Monoclinic YFe3Al9 from first principles

The starting structure is Materials Project mp-1216193.

VASP relaxed the atoms and the lattice in PBE, with PBE PAW potentials (Al, Fe_pv, Y_sv), a 520 eV cutoff, Gaussian smearing of 0.1 eV and 6×6×4 k-points along the computed cell's own vectors. The spins are collinear and spin–orbit coupling is left out, so no moment has an orbital part. An atom's moment is the part within a sphere round it, so the atoms' moments needn't add up to the cell's. In a test, such moments on V to Ni lay typically 0.2 to 0.4 μB from measured ordered moments. In a test, a search of spin orders like the one below ended with antiparallel spins for three in four known antiferromagnets, and with parallel ones for seven in eight ferromagnets.

Computing times, on virtual CPUs of a shared Intel Xeon server
Method | k-points | Work | Runs | Total CPU time
PBE (VASP) | 6×6×4 | 1 cell of 13 atoms, relaxed | 6 | 4.4 h
A total includes any relaxation, mostly from another method's geometry, and further runs for band edges, spin states, other properties or references, whose cells and meshes can differ.

The PBE formation energy is against the pure elements, each relaxed by the same method, and has no fitted corrections. In a test on known compounds, such values lay typically 0.05 eV per atom from measured enthalpies, and over 0.18 in one case of ten. It doesn't show whether the crystal is stable against other compounds.

The crystal is monoclinic, C2/m (No. 12), with a = 5.042 Å, b = 12.503 Å, c = 6.684 Å, β = 111.4°. These and the sites are of the conventional cell, and the computed one has 13 atoms.

Element | Site | Position | Spin moment in PBE (μB)
Al | 8j | 0.0950, 0.3883, 0.2131 | −0.02
Al | 8j | 0.1773, 0.1773, 0.3366 | −0.01
Al | 2c | 0, 0, 1/2 | 0.00
Fe | 2d | 0, 1/2, 1/2 | 0.68
Fe | 4e | 1/4, 1/4, 0 | 1.46
Y | 2a | 0, 0, 0 | −0.07

Net spin moment of the 13-atom cell: PBE gives 3.23 μB
Formation energy: PBE gives −0.389 eV/atom
Volume: PBE gives 15.08 Å³ per atom

In PBE the state given has parallel spins, and no gap or one of under 0.1 eV. Its spins started with sizes of 3 μB on Fe. The crystal was first relaxed from a start with parallel spins, and two other patterns of signs were then tried at that geometry. The first state is the one given. The nearest other had antiparallel spins that cancel, and lay 2 meV per atom of Fe above it. So small a difference leaves the true order open. The relaxation kept the symmetry of the atoms and their starting spins. Any distortions of under 0.02 Å were then averaged out.